Relaxed structures: In2AlAs2Sb

In In2AlAs2Sb, one Al atom in 4 was replaced by Si or Ge. All runs used one cell of 24 atoms, in which the atoms and the lattice relaxed.

Si substituting for Al in In2AlAs2Sb (P3m1), 1 in 4, relaxed in r2SCAN (VASP):
{"group": "P3m1", "cell": {"a": 8.683, "c": 10.589}, "sites": [["Al", "3d", 0.5004, 0.0007, 0.9296], ["As", "1b", "1/3", "2/3", 0.322], ["As", "1c", "2/3", "1/3", 0.9948], ["As", "3d", 0.1664, 0.3329, 0.9916], ["As", "3d", 0.3319, 0.1659, 0.3278], ["In", "1b", "1/3", "2/3", 0.5701], ["In", "1c", "2/3", "1/3", 0.2471], ["In", "3d", 0.1658, 0.3317, 0.2436], ["In", "3d", 0.3335, 0.1667, 0.5763], ["Sb", "1a", 0, 0, 0.6873], ["Sb", "3d", 0.0019, 0.501, 0.6794], ["Si", "1a", 0, 0, 0.9338]]}

Si substituting for Al in In2AlAs2Sb (P3m1), 1 in 4, relaxed in PBEsol (VASP):
{"group": "P3m1", "cell": {"a": 8.656, "c": 10.543}, "sites": [["Al", "3d", 0.5003, 0.0006, 0.9305], ["As", "1b", "1/3", "2/3", 0.3204], ["As", "1c", "2/3", "1/3", 0.9948], ["As", "3d", 0.1654, 0.3308, 0.991], ["As", "3d", 0.3319, 0.1659, 0.328], ["In", "1b", "1/3", "2/3", 0.5687], ["In", "1c", "2/3", "1/3", 0.2475], ["In", "3d", 0.1655, 0.331, 0.2432], ["In", "3d", 0.3336, 0.1668, 0.5768], ["Sb", "1a", 0, 0, 0.6874], ["Sb", "3d", 0.0025, 0.5013, 0.6795], ["Si", "1a", 0, 0, 0.9338]]}

Ge substituting for Al in In2AlAs2Sb (P3m1), 1 in 4, relaxed in r2SCAN (VASP):
{"group": "P3m1", "cell": {"a": 8.7, "c": 10.611}, "sites": [["Al", "3d", 0.0003, 0.5001, 0.9298], ["As", "1b", "1/3", "2/3", 0.3275], ["As", "1c", "2/3", "1/3", 0.994], ["As", "3d", 0.1719, 0.3438, 0.9938], ["As", "3d", 0.3324, 0.1662, 0.3261], ["Ge", "1a", 0, 0, 0.9341], ["In", "1b", "1/3", "2/3", 0.5747], ["In", "1c", "2/3", "1/3", 0.245], ["In", "3d", 0.1672, 0.3343, 0.2443], ["In", "3d", 0.3344, 0.1672, 0.5744], ["Sb", "1a", 0, 0, 0.6805], ["Sb", "3d", 0.0002, 0.5001, 0.6797]]}

Ge substituting for Al in In2AlAs2Sb (P3m1), 1 in 4, relaxed in PBEsol (VASP):
{"group": "P3m1", "cell": {"a": 8.673, "c": 10.577}, "sites": [["Al", "3d", 0.5002, 0.0003, 0.9304], ["As", "1b", "1/3", "2/3", 0.3265], ["As", "1c", "2/3", "1/3", 0.9946], ["As", "3d", 0.1711, 0.3421, 0.9934], ["As", "3d", 0.3321, 0.1661, 0.3259], ["Ge", "1a", 0, 0, 0.9351], ["In", "1b", "1/3", "2/3", 0.5737], ["In", "1c", "2/3", "1/3", 0.2461], ["In", "3d", 0.1671, 0.3342, 0.2442], ["In", "3d", 0.334, 0.167, 0.5739], ["Sb", "1a", 0, 0, 0.6815], ["Sb", "3d", 0.0003, 0.5001, 0.6797]]}
